Relaxed structures: Na2TlPSe4

Hydrostatic pressure was applied to Na2TlPSe4. The atoms and the lattice relaxed at each pressure.

Na2TlPSe4 (I-42m), relaxed in r2SCAN (our DFT code):
{"group": "I-42m", "cell": {"a": 7.424, "c": 8.239}, "sites": [["Na", "4d", 0, 0.5, 0.25], ["P", "2b", 0, 0, 0.5], ["Se", "8i", 0.1758, 0.1758, 0.3517], ["Tl", "2a", 0, 0, 0]]}

Na2TlPSe4 (I-42m), relaxed in LDA (our DFT code):
{"group": "I-42m", "cell": {"a": 7.291, "c": 7.775}, "sites": [["Na", "4d", 0, 0.5, 0.25], ["P", "2b", 0, 0, 0.5], ["Se", "8i", 0.1799, 0.1799, 0.3467], ["Tl", "2a", 0, 0, 0]]}

Na2TlPSe4 (I-42m), relaxed in r2SCAN+SOC (our DFT code):
{"group": "I-42m", "cell": {"a": 7.429, "c": 8.207}, "sites": [["Na", "4d", 0, 0.5, 0.25], ["P", "2b", 0, 0, 0.5], ["Se", "8i", 0.1758, 0.1758, 0.3511], ["Tl", "2a", 0, 0, 0]]}

Na2TlPSe4 (I-42m), relaxed in HSE12s (our DFT code):
{"group": "I-42m", "cell": {"a": 7.431, "c": 8.318}, "sites": [["Na", "4d", 0, 0.5, 0.25], ["P", "2b", 0, 0, 0.5], ["Se", "8i", 0.174, 0.174, 0.3526], ["Tl", "2a", 0, 0, 0]]}

Na2TlPSe4 (I-42m), relaxed in AM05 (SIESTA):
{"group": "I-42m", "cell": {"a": 7.492, "c": 8.178}, "sites": [["Na", "4d", 0, 0.5, 0.25], ["P", "2b", 0, 0, 0.5], ["Se", "8i", 0.176, 0.176, 0.3485], ["Tl", "2a", 0, 0, 0]]}

Na2TlPSe4 (I-42m), at 2 GPa, relaxed in r2SCAN (our DFT code):
{"group": "I-42m", "cell": {"a": 7.299, "c": 7.892}, "sites": [["Na", "4d", 0, 0.5, 0.25], ["P", "2b", 0, 0, 0.5], ["Se", "8i", 0.1802, 0.1802, 0.35], ["Tl", "2a", 0, 0, 0]]}

Na2TlPSe4 (I-42m), at 2 GPa, relaxed in PBEsol (VASP):
{"group": "I-42m", "cell": {"a": 7.293, "c": 7.608}, "sites": [["Na", "4d", 0, 0.5, 0.25], ["P", "2b", 0, 0, 0.5], ["Se", "8i", 0.1821, 0.1821, 0.3465], ["Tl", "2a", 0, 0, 0]]}

Na2TlPSe4 (I-42m), at 2 GPa, relaxed in LDA (our DFT code):
{"group": "I-42m", "cell": {"a": 7.183, "c": 7.487}, "sites": [["Na", "4d", 0, 0.5, 0.25], ["P", "2b", 0, 0, 0.5], ["Se", "8i", 0.1842, 0.1842, 0.3458], ["Tl", "2a", 0, 0, 0]]}

Na2TlPSe4 (I-42m), at 2 GPa, relaxed in r2SCAN+SOC (our DFT code):
{"group": "I-42m", "cell": {"a": 7.303, "c": 7.864}, "sites": [["Na", "4d", 0, 0.5, 0.25], ["P", "2b", 0, 0, 0.5], ["Se", "8i", 0.1802, 0.1802, 0.3494], ["Tl", "2a", 0, 0, 0]]}

Na2TlPSe4 (I-42m), at 2 GPa, relaxed in HSE06 (our DFT code):
{"group": "I-42m", "cell": {"a": 7.311, "c": 7.951}, "sites": [["Na", "4d", 0, 0.5, 0.25], ["P", "2b", 0, 0, 0.5], ["Se", "8i", 0.1787, 0.1787, 0.3503], ["Tl", "2a", 0, 0, 0]]}

Na2TlPSe4 (I-42m), at 2 GPa, relaxed in HSE12s (our DFT code):
{"group": "I-42m", "cell": {"a": 7.299, "c": 7.949}, "sites": [["Na", "4d", 0, 0.5, 0.25], ["P", "2b", 0, 0, 0.5], ["Se", "8i", 0.1785, 0.1785, 0.3506], ["Tl", "2a", 0, 0, 0]]}

Na2TlPSe4 (I-42m), at 2 GPa, relaxed in AM05 (SIESTA):
{"group": "I-42m", "cell": {"a": 7.35, "c": 7.793}, "sites": [["Na", "4d", 0, 0.5, 0.25], ["P", "2b", 0, 0, 0.5], ["Se", "8i", 0.1812, 0.1812, 0.3466], ["Tl", "2a", 0, 0, 0]]}

Na2TlPSe4 (I-42m), at 4 GPa, relaxed in r2SCAN (our DFT code):
{"group": "I-42m", "cell": {"a": 7.207, "c": 7.633}, "sites": [["Na", "4d", 0, 0.5, 0.25], ["P", "2b", 0, 0, 0.5], ["Se", "8i", 0.1837, 0.1837, 0.3491], ["Tl", "2a", 0, 0, 0]]}

Na2TlPSe4 (I-42m), at 4 GPa, relaxed in PBEsol (VASP):
{"group": "I-42m", "cell": {"a": 7.198, "c": 7.364}, "sites": [["Na", "4d", 0, 0.5, 0.25], ["P", "2b", 0, 0, 0.5], ["Se", "8i", 0.1859, 0.1859, 0.346], ["Tl", "2a", 0, 0, 0]]}

Na2TlPSe4 (I-42m), at 4 GPa, relaxed in LDA (our DFT code):
{"group": "I-42m", "cell": {"a": 7.099, "c": 7.275}, "sites": [["Na", "4d", 0, 0.5, 0.25], ["P", "2b", 0, 0, 0.5], ["Se", "8i", 0.1876, 0.1876, 0.3454], ["Tl", "2a", 0, 0, 0]]}

Na2TlPSe4 (I-42m), at 4 GPa, relaxed in r2SCAN+SOC (our DFT code):
{"group": "I-42m", "cell": {"a": 7.21, "c": 7.608}, "sites": [["Na", "4d", 0, 0.5, 0.25], ["P", "2b", 0, 0, 0.5], ["Se", "8i", 0.1837, 0.1837, 0.3486], ["Tl", "2a", 0, 0, 0]]}

Na2TlPSe4 (I-42m), at 4 GPa, relaxed in HSE06 (our DFT code):
{"group": "I-42m", "cell": {"a": 7.214, "c": 7.669}, "sites": [["Na", "4d", 0, 0.5, 0.25], ["P", "2b", 0, 0, 0.5], ["Se", "8i", 0.1824, 0.1824, 0.3493], ["Tl", "2a", 0, 0, 0]]}

Na2TlPSe4 (I-42m), at 4 GPa, relaxed in HSE12s (our DFT code):
{"group": "I-42m", "cell": {"a": 7.204, "c": 7.675}, "sites": [["Na", "4d", 0, 0.5, 0.25], ["P", "2b", 0, 0, 0.5], ["Se", "8i", 0.1821, 0.1821, 0.3496], ["Tl", "2a", 0, 0, 0]]}

Na2TlPSe4 (I-42m), at 4 GPa, relaxed in AM05 (SIESTA):
{"group": "I-42m", "cell": {"a": 7.247, "c": 7.517}, "sites": [["Na", "4d", 0, 0.5, 0.25], ["P", "2b", 0, 0, 0.5], ["Se", "8i", 0.1852, 0.1852, 0.3457], ["Tl", "2a", 0, 0, 0]]}

Na2TlPSe4 (I-42m), at 6 GPa, relaxed in r2SCAN (our DFT code):
{"group": "I-42m", "cell": {"a": 7.132, "c": 7.431}, "sites": [["Na", "4d", 0, 0.5, 0.25], ["P", "2b", 0, 0, 0.5], ["Se", "8i", 0.1866, 0.1866, 0.3486], ["Tl", "2a", 0, 0, 0]]}

Na2TlPSe4 (I-42m), at 6 GPa, relaxed in PBEsol (VASP):
{"group": "I-42m", "cell": {"a": 7.122, "c": 7.18}, "sites": [["Na", "4d", 0, 0.5, 0.25], ["P", "2b", 0, 0, 0.5], ["Se", "8i", 0.1889, 0.1889, 0.3457], ["Tl", "2a", 0, 0, 0]]}

Na2TlPSe4 (I-42m), at 6 GPa, relaxed in LDA (our DFT code):
{"group": "I-42m", "cell": {"a": 7.031, "c": 7.11}, "sites": [["Na", "4d", 0, 0.5, 0.25], ["P", "2b", 0, 0, 0.5], ["Se", "8i", 0.1903, 0.1903, 0.3452], ["Tl", "2a", 0, 0, 0]]}

Na2TlPSe4 (I-42m), at 6 GPa, relaxed in r2SCAN+SOC (our DFT code):
{"group": "I-42m", "cell": {"a": 7.135, "c": 7.409}, "sites": [["Na", "4d", 0, 0.5, 0.25], ["P", "2b", 0, 0, 0.5], ["Se", "8i", 0.1865, 0.1865, 0.3481], ["Tl", "2a", 0, 0, 0]]}

Na2TlPSe4 (I-42m), at 6 GPa, relaxed in HSE06 (our DFT code):
{"group": "I-42m", "cell": {"a": 7.137, "c": 7.45}, "sites": [["Na", "4d", 0, 0.5, 0.25], ["P", "2b", 0, 0, 0.5], ["Se", "8i", 0.1855, 0.1855, 0.3487], ["Tl", "2a", 0, 0, 0]]}

Na2TlPSe4 (I-42m), at 6 GPa, relaxed in HSE12s (our DFT code):
{"group": "I-42m", "cell": {"a": 7.127, "c": 7.46}, "sites": [["Na", "4d", 0, 0.5, 0.25], ["P", "2b", 0, 0, 0.5], ["Se", "8i", 0.1851, 0.1851, 0.349], ["Tl", "2a", 0, 0, 0]]}

Na2TlPSe4 (I-42m), at 6 GPa, relaxed in AM05 (SIESTA):
{"group": "I-42m", "cell": {"a": 7.164, "c": 7.309}, "sites": [["Na", "4d", 0, 0.5, 0.25], ["P", "2b", 0, 0, 0.5], ["Se", "8i", 0.1885, 0.1885, 0.3455], ["Tl", "2a", 0, 0, 0]]}
